Relaxed structures: In6SbAs4P

In In6SbAs4P, a fraction x of the In atoms was replaced by Al. Every composition used one cell of 12 atoms with 6 of these sites, and the atoms and the lattice relaxed.

In6SbAs4P (Cm), relaxed in RPBE (SIESTA):
{"group": "Cm", "cell": {"a": 7.73, "b": 13.392, "c": 7.34, "beta": 90.0}, "sites": [["As", "4b", 0.3316, 0.3312, 0.6249], ["As", "4b", 0.4982, 0.1651, 0.126], ["In", "2a", 0.0092, 0, 0.5198], ["In", "2a", 0.3478, 0, 0.9843], ["In", "4b", 0.3253, 0.3257, 0.9965], ["In", "4b", 0.4962, 0.1624, 0.5001], ["P", "2a", 0.3383, 0, 0.6245], ["Sb", "2a", 0.0022, 0, 0.1262]]}

Al3In3SbAs4P (Cm), relaxed in r2SCAN (our DFT code):
{"group": "Cm", "cell": {"a": 7.216, "b": 12.573, "c": 6.898, "beta": 90.11}, "sites": [["Al", "2a", 0.4946, 0.5, 0.5251], ["Al", "4b", 0.173, 0.1731, 0.9953], ["As", "4b", 0.1594, 0.1605, 0.6385], ["As", "4b", 0.4937, 0.1745, 0.1121], ["In", "2a", 0.1572, 0.5, 0.9859], ["In", "4b", 0.0009, 0.3343, 0.4967], ["P", "2a", 0.1775, 0.5, 0.6141], ["Sb", "2a", 0.0167, 0, 0.1399]]}

Al3In3SbAs4P (Cm), relaxed in RPBE (SIESTA):
{"group": "Cm", "cell": {"a": 7.392, "b": 12.885, "c": 7.057, "beta": 90.09}, "sites": [["Al", "2a", 0.4937, 0.5, 0.5237], ["Al", "4b", 0.172, 0.1722, 0.996], ["As", "4b", 0.1586, 0.1596, 0.6394], ["As", "4b", 0.4931, 0.1749, 0.1109], ["In", "2a", 0.1589, 0.5, 0.9852], ["In", "4b", 0.0014, 0.3346, 0.4976], ["P", "2a", 0.1795, 0.5, 0.6133], ["Sb", "2a", 0.0175, 0, 0.14]]}

Al6SbAs4P (Cm), relaxed in PBEsol (our DFT code):
{"group": "Cm", "cell": {"a": 6.984, "b": 12.096, "c": 6.635, "beta": 90.0}, "sites": [["Al", "2a", 0.0183, 0, 0.0168], ["Al", "2a", 0.1759, 0.5, 0.4748], ["Al", "4b", 0.1631, 0.1625, 0.5009], ["Al", "4b", 0.4898, 0.1762, 0.0044], ["As", "4b", 0.1646, 0.1651, 0.8736], ["As", "4b", 0.4978, 0.1694, 0.3757], ["P", "2a", 0.0064, 0, 0.3762], ["Sb", "2a", 0.1687, 0.5, 0.8731]]}

Al6SbAs4P (Cm), relaxed in r2SCAN (our DFT code):
{"group": "Cm", "cell": {"a": 6.993, "b": 12.111, "c": 6.648, "beta": 90.0}, "sites": [["Al", "2a", 0.0184, 0, 0.0161], ["Al", "2a", 0.1754, 0.5, 0.4755], ["Al", "4b", 0.1632, 0.1627, 0.501], ["Al", "4b", 0.4899, 0.1762, 0.0045], ["As", "4b", 0.1649, 0.1652, 0.8738], ["As", "4b", 0.4976, 0.1694, 0.3753], ["P", "2a", 0.0063, 0, 0.3758], ["Sb", "2a", 0.1687, 0.5, 0.8731]]}

Al6SbAs4P (Cm), relaxed in RPBE (SIESTA):
{"group": "Cm", "cell": {"a": 7.134, "b": 12.359, "c": 6.773, "beta": 90.01}, "sites": [["Al", "2a", 0.3227, 0, 0.4768], ["Al", "2a", 0.4831, 0.5, 0.0175], ["Al", "4b", 0.0096, 0.3244, 0.0036], ["Al", "4b", 0.3375, 0.3381, 0.5], ["As", "4b", 0.002, 0.3308, 0.3752], ["As", "4b", 0.3355, 0.3351, 0.8741], ["P", "2a", 0.494, 0.5, 0.3758], ["Sb", "2a", 0.331, 0, 0.8739]]}
